Crystal record: BaCa2ScTi2O9 (P-3m1)

This crystal was modelled from Ba3ScTi2O9 (P-3m1) by replacing 66.7% of the Ba by Ca in an ordered pattern.

We optimised the atoms and lattice with plane-wave r2SCAN in our DFT code, keeping the symmetry. For comparison we relaxed it with the hybrid HSE06 (our DFT code), the machine-learned potential SevenNet-0 and rMS-RPBEl (VASP).

Computing times, on virtual CPUs of a shared AMD EPYC server
Method | k-points | One run
r2SCAN (our DFT code) | 6×6×4 | 45 s on 1 CPU
r2SCAN (VASP) | 6×6×4 | not given
rMS-RPBEl (VASP) | 6×6×4 | not given
r2SCAN (our DFT code, second run) | 6×6×4 | 36 s on 1 CPU
HSE06 (our DFT code) | 6×6×4 | 57 s on 4 CPUs
SevenNet-0 | n/a | under 1 s on 1 CPU
One run is the wall time to compute the 15-atom cell from scratch, at fixed geometry with those k-points, plus any analysis of its bands, orbitals and charges, which differs between methods.

A machine-learned potential finds that this structure, once disturbed, distorts and gains at least 29 meV per atom. HSE06 tends to make a metal's bands too wide and its moments too large, so a GGA is often nearer to measurement. rMS-RPBEl is a regularised meta-GGA “made simple”, meant for molecules on metals. The density of states is a broadened average over interpolated bands, and can be 20% or more from the value at the Fermi level itself.

The crystal is trigonal, P-3m1 (No. 164), with a = 5.633 Å, c = 6.820 Å. Its sites are O 3e (0, 1/2, 0), 6i (0.3515, 0.1757, 0.334); Sc 1b (0, 0, 1/2); Ti 2d (2/3, 1/3, 0.165); Ba 1a (0, 0, 0); Ca 2d (1/3, 2/3, 0.361).

Formation energy (eV/atom): r2SCAN gives −3.249, HSE06 gives −3.041, SevenNet-0 gives −3.016, rMS-RPBEl gives −2.859
Volume per atom (Å³): r2SCAN gives 12.49, HSE06 gives 12.40, SevenNet-0 gives 12.86, rMS-RPBEl gives 12.92
Density of states within 0.4 eV of E_F (states/eV per atom): r2SCAN gives 0.42, HSE06 gives 0.32, rMS-RPBEl gives 0.43

It has no band gap in r2SCAN, and the states at the Fermi level are mainly O p. It has none in HSE06 either.

At 0 K, PBEsol in our DFT code finds it unstable, with imaginary vibration at the zone centre (down to 149i cm⁻¹).